Relaxed structures: Cs2PbCl6

Films of Cs2PbCl6 with (110) faces were cut to different thicknesses. Each has the bulk's composition, and bare surfaces. The in-plane lattice was held at the bulk's, and all atoms relaxed.

Cs2PbCl6 (Fm-3m), relaxed in PBE (Quantum ESPRESSO):
{"group": "Fm-3m", "cell": {"a": 10.843}, "sites": [["Cl", "24e", 0, 0, 0.2379], ["Cs", "8c", 0.25, 0.25, 0.25], ["Pb", "4a", 0, 0, 0]]}

The (110) surface of Cs2PbCl6 (Fm-3m), 3.8 Å film, relaxed in PBE (Quantum ESPRESSO):
9
Lattice="7.6655 0 0 0 10.8406 0 0 0 16.6399" pbc="T T F"
Cl 1.971 5.42 6.519
Cl 5.694 5.42 6.519
Cl 3.833 2.832 8.32
Cs 0 3.14 8.32
Pb 3.833 5.42 8.32
Cs 0 7.701 8.32
Cl 3.833 8.009 8.32
Cl 1.971 5.42 10.121
Cl 5.694 5.42 10.121

The (110) surface of Cs2PbCl6 (Fm-3m), 7.7 Å film, relaxed in PBE (Quantum ESPRESSO):
18
Lattice="7.6655 0 0 0 10.8406 0 0 0 20.4673" pbc="T T F"
Cl 1.922 5.42 6.646
Cl 5.743 5.42 6.646
Pb 3.833 5.42 8.334
Cl 3.833 2.84 8.396
Cl 3.833 8.001 8.396
Cs 0 2.916 8.514
Cs 0 7.924 8.514
Cl 1.775 0 10.197
Cl 5.891 0 10.197
Cl 2.058 5.42 10.27
Cl 5.608 5.42 10.27
Cs 3.833 2.504 11.953
Cs 3.833 8.337 11.953
Pb 0 0 12.133
Cl 0 2.58 12.072
Cl 0 8.26 12.072
Cl 1.91 0 13.822
Cl 5.755 0 13.822

The (110) surface of Cs2PbCl6 (Fm-3m), 11.5 Å film, relaxed in PBE (Quantum ESPRESSO):
27
Lattice="7.6655 0 0 0 10.8406 0 0 0 24.2946" pbc="T T F"
Cl 1.927 5.42 6.575
Cl 5.738 5.42 6.575
Pb 3.833 5.42 8.271
Cl 3.833 2.841 8.386
Cl 3.833 7.999 8.386
Cs 0 2.943 8.5
Cs 0 7.898 8.5
Cl 2.036 5.42 10.184
Cl 5.629 5.42 10.184
Cl 1.808 0 10.308
Cl 5.857 0 10.308
Pb 0 0 12.147
Cl 0 2.583 12.147
Cs 3.833 2.766 12.147
Cs 3.833 8.075 12.147
Cl 0 8.258 12.147
Cl 1.808 0 13.986
Cl 5.857 0 13.986
Cl 2.036 5.42 14.111
Cl 5.629 5.42 14.111
Cs 0 2.943 15.795
Cs 0 7.898 15.795
Cl 3.833 2.841 15.908
Cl 3.833 7.999 15.908
Pb 3.833 5.42 16.024
Cl 1.927 5.42 17.72
Cl 5.738 5.42 17.72

The (110) surface of Cs2PbCl6 (Fm-3m), 15.3 Å film, relaxed in PBE (Quantum ESPRESSO):
36
Lattice="7.6655 0 0 0 10.8406 0 0 0 28.122" pbc="T T F"
Cl 1.928 5.42 6.586
Cl 5.737 5.42 6.586
Pb 3.833 5.42 8.284
Cl 3.833 2.843 8.394
Cl 3.833 7.998 8.394
Cs 0 2.942 8.492
Cs 0 7.899 8.492
Cl 1.802 0 10.24
Cl 5.864 0 10.24
Cl 2.039 5.42 10.201
Cl 5.627 5.42 10.201
Pb 0 0 12.089
Cl 0 2.581 12.124
Cs 3.833 2.741 12.13
Cs 3.833 8.1 12.13
Cl 0 8.259 12.124
Cl 1.832 0 13.901
Cl 5.834 0 13.901
Cl 2.001 5.42 14.221
Cl 5.664 5.42 14.221
Cs 0 2.679 15.992
Cl 3.833 2.839 15.998
Pb 3.833 5.42 16.033
Cl 3.833 8.002 15.998
Cs 0 8.161 15.992
Cl 1.794 0 17.921
Cl 5.872 0 17.921
Cl 2.031 5.42 17.882
Cl 5.635 5.42 17.882
Cs 3.833 2.479 19.63
Cs 3.833 8.362 19.63
Cl 0 2.577 19.728
Cl 0 8.263 19.728
Pb 0 0 19.838
Cl 1.904 0 21.536
Cl 5.761 0 21.536
